Hexagonal TlMnBO3 from first principles

The starting structure is that of NaMgBO3 (C2/c), with Mg replaced by Mn, and Na replaced by Tl.

Method
VASP relaxed the atoms and the lattice in PBE+U, with PBE PAW potentials (B, O, Mn_pv, Tl_d), a 520 eV cutoff, Gaussian smearing of 0.05 eV, U = 3.9 eV on Mn d and 4×4×3 k-points along the computed cell's own vectors. r2SCAN was run once at that geometry, with no U, from the same starting spins. The spins are collinear and spin–orbit coupling is left out, so no moment has an orbital part. An atom's moment is the part within a sphere round it, so the atoms' moments needn't add up to the cell's. In a test, such moments on V to Ni lay typically 0.2 to 0.4 μB from measured ordered moments. In a test, a search of spin orders like the one below ended with antiparallel spins for three in four known antiferromagnets, and with parallel ones for seven in eight ferromagnets.

Computing times, on virtual CPUs of a shared Intel Xeon server
Method | k-points | Work | Runs | Total CPU time
PBE+U (VASP) | 4×4×3 | 1 cell of 24 atoms, relaxed | 8 | 2.2 h
r2SCAN (VASP) | 4×4×3 | 1 cell of 24 atoms, fixed geometry | 1 | 42 min
A total includes any relaxation, mostly from another method's geometry, and further runs for band edges, spin states, other properties or references, whose cells and meshes can differ.

The PBE+U formation energy is against the pure elements, each relaxed by the same method but with no U on Mn. It includes the fitted corrections of Wang et al. (2021) that the Materials Project uses: −0.687 eV for each O and −1.668 eV for each Mn. In a test on known compounds, such values lay typically 0.05 eV per atom from measured enthalpies, and over 0.18 in one case of ten. It doesn't show whether the crystal is stable against other compounds.

Structure
The crystal is hexagonal (P63/mmc). Its 24-atom cell in extended XYZ format, in Å:
24
Lattice="-2.7234 4.7328 -0.2226 0.4868 0 -5.9569 -8.1701 -4.7328 -0.6677" pbc="T T T"
B -8.048 -1.578 -2.157
B -5.082 -3.155 -4.913
B -2.602 -1.578 -1.712
B -2.358 1.578 -4.69
O -6.3 -3.861 -5.012
O -8.048 -2.989 -2.157
O -6.587 0.872 -5.036
O -9.267 -0.872 -2.257
O -5.082 -1.744 -4.913
O -6.83 -0.872 -2.057
O -3.577 0.872 -4.79
O -5.325 1.744 -1.934
O -1.14 0.872 -4.591
O -3.82 -0.872 -1.811
O -2.358 2.989 -4.69
O -1.383 -0.872 -1.612
Mn 0 0 0
Mn 0.243 0 -2.978
Mn -5.447 0 -0.445
Mn -5.203 0 -3.424
Tl -5.325 -3.155 -1.934
Tl -7.805 -1.578 -5.135
Tl -2.602 1.578 -1.712
Tl -2.358 -1.578 -4.69

Spin moments in μB, in the same order of atoms:
PBE+U: 0.00 0.00 0.00 0.00 0.00 0.00 0.00 0.00 0.00 0.00 0.00 0.00 0.00 0.00 0.00 0.00 4.64 −4.64 −4.64 4.64 0.00 0.00 0.00 0.00
r2SCAN: 0.00 0.00 0.00 0.00 0.00 0.00 0.00 0.00 0.00 0.00 0.00 0.00 0.00 0.00 0.00 0.00 4.57 −4.57 −4.57 4.57 0.00 0.00 0.00 0.00

Results
Net spin moment of the 24-atom cell: PBE+U gives 0.00 μB, r2SCAN gives 0.00 μB
Formation energy: PBE+U gives −2.004 eV/atom
Volume: PBE+U gives 12.88 Å³ per atom

In PBE+U the state given has antiparallel spins that cancel, and a gap at the computed k-points. Its spins started with sizes of 5 μB on Mn. The cell was doubled to hold this order. The crystal was first relaxed from a start with parallel spins, and two other patterns of signs were then tried at that geometry. The lower lay 25 meV per atom of Mn below the first state, so it was relaxed in its turn and is the one given. The first had parallel spins, with a net moment of 20.00 μB for this cell. An order that wasn't tried may lie lower. The relaxation kept the symmetry of the atoms and their starting spins. Any distortions of under 0.02 Å were then averaged out. The crystal started in the space group C2/c and ended in P63/mmc. That change may belong to this one state at 0 K, and need not be seen in a sample.